Relaxed structures: HfZrSe3Te

In HfZrSe3Te, one Zr atom in 4 was replaced by Nb or In. All runs used one cell of 24 atoms, in which the atoms and the lattice relaxed.

HfZrSe3Te (Pm), relaxed in r2SCAN+D3(BJ) (VASP):
{"group": "Pm", "cell": {"a": 6.403, "b": 3.821, "c": 6.608, "beta": 90.37}, "sites": [["Hf", "1a", 0.0115, 0, 0.005], ["Se", "1a", 0.244, 0, 0.6722], ["Se", "1a", 0.7653, 0, 0.3292], ["Se", "1b", 0.2483, 0.5, 0.1637], ["Te", "1b", 0.7231, 0.5, 0.8334], ["Zr", "1b", 0.0077, 0.5, 0.4965]]}

Nb substituting for Zr in HfZrSe3Te (Pm), 1 in 4, relaxed in r2SCAN+D3(BJ) (VASP):
24
Lattice="-6.3739 0 -6.5042 6.4357 0 -6.5637 -6.4048 -7.5532 0.0298" pbc="T T T"
Se -4.749 -5.665 -11.894
Se -7.868 -7.502 -10.859
Se -1.469 -3.775 -10.931
Nb -6.358 -5.665 -9.756
Zr 0.088 -1.876 -9.821
Se -4.803 -7.49 -8.696
Se -4.803 -3.84 -8.696
Te -8.15 -5.665 -7.651
Te -1.747 -5.665 -7.608
Te -1.752 -1.895 -7.617
Hf -6.292 -3.769 -6.483
Hf 0.121 -3.795 -6.48
Hf 0.113 -0.008 -6.513
Hf -12.689 -7.535 -6.421
Se 1.644 -1.885 -5.468
Se -4.767 -5.665 -5.448
Se -4.76 -1.892 -5.438
Se -1.494 -3.828 -4.355
Se -1.5 -0.002 -4.397
Zr -6.337 -5.665 -3.268
Zr 0.057 -1.901 -3.287
Se -4.816 -3.769 -2.114
Se 1.589 -0.007 -2.144
Te -1.782 -1.882 -1.083

Nb substituting for Zr in HfZrSe3Te (Pm), 1 in 4, relaxed in PBE+D3(BJ) (GPAW):
24
Lattice="-6.2313 0 -6.4139 6.2753 0 -6.4565 -6.2533 -7.4206 0.0213" pbc="T T T"
Se -4.567 -5.565 -11.714
Se -1.534 -3.706 -10.751
Se -7.781 -7.371 -10.695
Zr 0.076 -1.839 -9.679
Nb -6.206 -5.565 -9.638
Se -4.621 -7.361 -8.577
Se -4.621 -3.77 -8.577
Te -8.037 -5.565 -7.547
Te -1.792 -5.565 -7.496
Te -1.796 -1.862 -7.509
Hf -6.157 -3.708 -6.398
Hf 0.108 -3.724 -6.382
Hf 0.097 -0.003 -6.419
Hf -12.399 -7.407 -6.34
Se -4.578 -5.565 -5.36
Se -4.572 -1.86 -5.351
Se 1.681 -1.851 -5.372
Se -1.55 -3.759 -4.281
Se -1.556 -0.004 -4.316
Zr -6.195 -5.565 -3.231
Zr 0.054 -1.871 -3.244
Se -4.627 -3.703 -2.1
Se 1.626 -0.007 -2.121
Te -1.818 -1.848 -1.074

In substituting for Zr in HfZrSe3Te (Pm), 1 in 4, relaxed in r2SCAN+D3(BJ) (VASP):
24
Lattice="-6.4201 0 -6.6178 6.4522 0 -6.649 -6.4362 -7.5941 0.0156" pbc="T T T"
Se -4.824 -5.696 -12.16
Se -1.538 -0.096 -11.152
Se -1.457 -3.805 -11.085
Zr 0.091 -1.889 -9.979
In -6.521 -5.696 -9.934
Se -4.843 -3.764 -8.779
Se 1.593 -0.033 -8.795
Te -1.769 -5.696 -7.751
Te -1.76 -1.873 -7.751
Te -8.228 -5.696 -7.62
Hf -6.287 -3.785 -6.589
Hf 0.102 -3.811 -6.577
Hf 0.149 -0.012 -6.605
Hf -12.771 -7.581 -6.546
Se -4.792 -5.696 -5.538
Se -4.803 -1.875 -5.529
Se 1.633 -1.922 -5.544
Se -1.554 -3.702 -4.518
Se -7.909 -7.586 -4.436
Zr -6.356 -5.696 -3.334
Zr 0.075 -1.908 -3.345
Se -4.869 -7.591 -2.157
Se -4.869 -3.8 -2.157
Te -1.776 -1.924 -1.118

In substituting for Zr in HfZrSe3Te (Pm), 1 in 4, relaxed in PBE+D3(BJ) (GPAW):
24
Lattice="-6.2301 0 -6.5281 6.2624 0 -6.5601 -6.2463 -7.5331 0.016" pbc="T T T"
Se -4.59 -5.65 -11.994
Se -1.58 -0.113 -11
Se -1.498 -3.777 -10.919
In -6.334 -5.65 -9.81
Zr 0.088 -1.887 -9.844
Se -4.618 -3.721 -8.669
Se 1.628 -0.046 -8.685
Te -1.776 -1.857 -7.654
Te -1.784 -5.65 -7.647
Te -8.056 -5.65 -7.505
Hf -12.398 -7.522 -6.459
Hf -6.106 -3.752 -6.501
Hf 0.095 -3.777 -6.491
Hf 0.141 -0.014 -6.517
Se -4.571 -5.65 -5.457
Se 1.664 -1.911 -5.457
Se -4.582 -1.855 -5.441
Se -1.596 -3.654 -4.456
Se -7.761 -7.522 -4.359
Zr -6.169 -5.65 -3.289
Zr 0.072 -1.879 -3.3
Se -4.645 -7.526 -2.143
Se -4.645 -3.773 -2.143
Te -1.793 -1.91 -1.11
